Relaxed structures: MgCd2HgTe4

A uniaxial stress strained MgCd2HgTe4 along [010]. Positive strain is tensile. Indices refer to the conventional cell of the ordered crystal (Pm). The atoms and the rest of the lattice relaxed, so that the only stress is the imposed one.

MgCd2HgTe4 (Pm), relaxed in PBEsol (VASP):
{"group": "Pm", "cell": {"a": 6.464, "b": 4.598, "c": 9.179, "beta": 90.0}, "sites": [["Cd", "1a", 0.0002, 0, 0.4993], ["Cd", "1b", 0.4989, 0.5, 0.7495], ["Hg", "1a", 0.0004, 0, 0.0008], ["Mg", "1b", 0.5018, 0.5, 0.2503], ["Te", "1a", 0.7448, 0, 0.2508], ["Te", "1a", 0.7496, 0, 0.7496], ["Te", "1b", 0.2512, 0.5, 0.4977], ["Te", "1b", 0.253, 0.5, 0.0019]]}

MgCd2HgTe4 (Pm), -0.75% uniaxial strain along [010], relaxed in PBEsol (VASP):
{"group": "Pm", "cell": {"a": 6.497, "b": 4.563, "c": 9.179, "beta": 90.0}, "sites": [["Cd", "1a", 0.9995, 0, 0.4993], ["Cd", "1b", 0.498, 0.5, 0.7496], ["Hg", "1a", 0.9995, 0, 0.0007], ["Mg", "1b", 0.5011, 0.5, 0.2503], ["Te", "1a", 0.7458, 0, 0.2508], ["Te", "1a", 0.7503, 0, 0.7496], ["Te", "1b", 0.252, 0.5, 0.4977], ["Te", "1b", 0.2537, 0.5, 0.0019]]}

MgCd2HgTe4 (Pm), -1.5% uniaxial strain along [010], relaxed in PBEsol (VASP):
{"group": "Pm", "cell": {"a": 6.53, "b": 4.529, "c": 9.18, "beta": 90.0}, "sites": [["Cd", "1a", 0.9988, 0, 0.4994], ["Cd", "1b", 0.4972, 0.5, 0.7497], ["Hg", "1a", 0.9986, 0, 0.0006], ["Mg", "1b", 0.5005, 0.5, 0.2503], ["Te", "1a", 0.7467, 0, 0.2508], ["Te", "1a", 0.751, 0, 0.7496], ["Te", "1b", 0.2528, 0.5, 0.4977], ["Te", "1b", 0.2544, 0.5, 0.0019]]}

MgCd2HgTe4 (Pm), -2.25% uniaxial strain along [010], relaxed in PBEsol (VASP):
{"group": "Pm", "cell": {"a": 6.562, "b": 4.494, "c": 9.181, "beta": 90.0}, "sites": [["Cd", "1a", 0.9981, 0, 0.4994], ["Cd", "1b", 0.4963, 0.5, 0.7497], ["Hg", "1a", 0.9976, 0, 0.0005], ["Mg", "1b", 0.4998, 0.5, 0.2503], ["Te", "1a", 0.7477, 0, 0.2508], ["Te", "1a", 0.7518, 0, 0.7495], ["Te", "1b", 0.2537, 0.5, 0.4977], ["Te", "1b", 0.2551, 0.5, 0.002]]}

MgCd2HgTe4 (Pm), -2.25% uniaxial strain along [010], other dimensions held, relaxed in PBEsol (VASP):
{"group": "Pm", "cell": {"a": 6.464, "b": 4.494, "c": 9.179, "beta": 90.0}, "sites": [["Cd", "1a", 0.998, 0, 0.4993], ["Cd", "1b", 0.4963, 0.5, 0.7496], ["Hg", "1a", 0.9976, 0, 0.0009], ["Mg", "1b", 0.4997, 0.5, 0.2502], ["Te", "1a", 0.747, 0, 0.2509], ["Te", "1a", 0.752, 0, 0.7496], ["Te", "1b", 0.2539, 0.5, 0.4975], ["Te", "1b", 0.2556, 0.5, 0.002]]}
